Monoclinic Cd2LuSbO6 from first principles

This crystal was modelled from Ca2LuSbO6 (C2/m) by replacing Ca by Cd.

Structure relaxed by r2SCAN in the program VASP. Also run on that structure: the hybrid HSE06 (VASP). Relaxed separately: PBEsol (VASP).

Computing times, on virtual CPUs of a shared AMD EPYC server
Method | k-points | One run
r2SCAN (VASP) | 5×5×5 | 3.2 min on 4 CPUs
PBEsol (VASP) | 5×5×5 | 2.7 min on 1 CPU
mBJ (VASP) | 5×5×5 | 3.1 min on 2 CPUs
PBE0 (VASP) | 3×3×3 | 4.3 min on 16 CPUs
HSE06 (VASP) | 3×3×3 | 4.5 min on 16 CPUs
HSE06+BSE (VASP) | 5×5×5 | 16 min on 16 CPUs
One run is the wall time to compute the 10-atom cell from scratch, at fixed geometry with those k-points, plus any analysis of its bands, orbitals and charges, which differs between methods. The time of a method with +BSE in its name includes its semilocal bands and screening, but not the run whose gap it borrows.

Spin-orbit coupling is left out of the properties listed below, though the crystal holds Sb. Optical values are for the mean permittivity over polarisations, from direct transitions, broadened by 0.1 eV or more, and lack excitons, local fields and phonons. They have a k-mesh of their own (8×8×8), which can leave them a few per cent off. For HSE06 they come from the transitions of r2SCAN, all moved by the difference between the direct gaps, which can jump by a few tenths of an eV where that gap changes its k-point or its bands. The onset of absorption is not the band gap. In tests on known crystals, it was typically 23% too low in PBEsol and 8% too low in r2SCAN, but 9% too high with the hybrid HSE06. In tests on transparent crystals, the index at 589 nm was typically 11% too high in PBEsol and 6% too high in r2SCAN, and 3 or 4% off with the hybrid HSE06.

The crystal is monoclinic (C2/m). Its primitive cell in fractional coordinates:
a, b, c = 5.648, 5.648, 5.545 Å; α, β, γ = 119.3°, 119.3°, 61.54°
O 0.2661 0.2661 0.1314
O 0.7339 0.7339 0.8686
O 0.8109 0.3324 0.338
O 0.1891 0.6676 0.662
O 0.6676 0.1891 0.662
O 0.3324 0.8109 0.338
Cd 0.2506 0.2506 0.7231
Cd 0.7494 0.7494 0.2769
Sb 0.5 0.5 0.5
Lu 0 0 0

At 0 K, the machine-learned potential MACE-MPA-0 finds it unstable, with imaginary vibration in a supercell of 80 atoms (down to 43i cm⁻¹).

Property | Method and value
Band gap (eV) | r2SCAN gives 2.16, HSE06 gives 3.18, PBEsol gives 1.54
Formation energy (eV/atom) | r2SCAN gives −2.112, PBEsol gives −1.924
Volume per atom (Å³) | r2SCAN gives 12.78, PBEsol gives 12.73
Onset of strong absorption (10 per μm), in eV | r2SCAN gives 3.95, HSE06 gives 4.55, PBEsol gives 3.38
Reflectance at 589 nm (%) | r2SCAN gives 13.5, HSE06 gives 11.3, PBEsol gives 16.7

In r2SCAN the gap is indirect; the valence edge is mainly O p; the conduction edge is mainly Cd s and O s. TASK in the program GPAW has no result, as it didn't converge within the allowed steps. Excitons were added by the Bethe-Salpeter equation (HSE06+BSE, in VASP), on r2SCAN bands moved rigidly to the gap of HSE06. The equation's k-mesh and limited bands can put its refractive index 5% off, or 10% near the absorption edge. HSE06's gap is often 1 to 3 eV too narrow in a wide-gap crystal, and about 1 eV in a thin film, which puts the excitons too low by as much, and an index up to 15% too high. In HSE06+BSE, the mean refractive index at 589 nm is 2.19.